Relaxed structures: YSc2In3Te6

In YSc2In3Te6, every Te atom was replaced by S or Se. Each began in the structure of YSc2In3Te6, and the atoms and the lattice relaxed within its symmetry.

YSc2In3Te6 (C2/m), relaxed in r2SCAN+rVV10:
{"group": "C2/m", "cell": {"a": 7.383, "b": 12.771, "c": 8.315, "beta": 107.18}, "sites": [["In", "2d", 0, 0.5, 0.5], ["In", "4h", 0, 0.162, 0.5], ["Sc", "4g", 0, 0.3328, 0], ["Te", "4i", 0.225, 0.5, 0.2114], ["Te", "8j", 0.2447, 0.1726, 0.2164], ["Y", "2a", 0, 0, 0]]}

YSc2In3S6 (C2/m), relaxed in PBEsol:
{"group": "C2/m", "cell": {"a": 6.53, "b": 11.295, "c": 7.645, "beta": 106.48}, "sites": [["In", "2d", 0, 0.5, 0.5], ["In", "4h", 0, 0.1627, 0.5], ["S", "4i", 0.218, 0.5, 0.1967], ["S", "8j", 0.2406, 0.1738, 0.2011], ["Sc", "4g", 0, 0.3332, 0], ["Y", "2a", 0, 0, 0]]}

YSc2In3S6 (C2/m), relaxed in r2SCAN+rVV10:
{"group": "C2/m", "cell": {"a": 6.601, "b": 11.417, "c": 7.726, "beta": 106.48}, "sites": [["In", "2d", 0, 0.5, 0.5], ["In", "4h", 0, 0.1636, 0.5], ["S", "4i", 0.2174, 0.5, 0.1946], ["S", "8j", 0.2397, 0.1738, 0.1988], ["Sc", "4g", 0, 0.3334, 0], ["Y", "2a", 0, 0, 0]]}

YSc2In3Se6 (C2/m), relaxed in PBEsol:
{"group": "C2/m", "cell": {"a": 6.803, "b": 11.766, "c": 7.886, "beta": 106.65}, "sites": [["In", "2d", 0, 0.5, 0.5], ["In", "4h", 0, 0.1616, 0.5], ["Sc", "4g", 0, 0.333, 0], ["Se", "4i", 0.2208, 0.5, 0.203], ["Se", "8j", 0.2425, 0.1733, 0.2081], ["Y", "2a", 0, 0, 0]]}

YSc2In3Se6 (C2/m), relaxed in r2SCAN+rVV10:
{"group": "C2/m", "cell": {"a": 6.878, "b": 11.896, "c": 7.961, "beta": 106.68}, "sites": [["In", "2d", 0, 0.5, 0.5], ["In", "4h", 0, 0.1626, 0.5], ["Sc", "4g", 0, 0.3332, 0], ["Se", "4i", 0.2202, 0.5, 0.2006], ["Se", "8j", 0.2414, 0.1733, 0.2053], ["Y", "2a", 0, 0, 0]]}
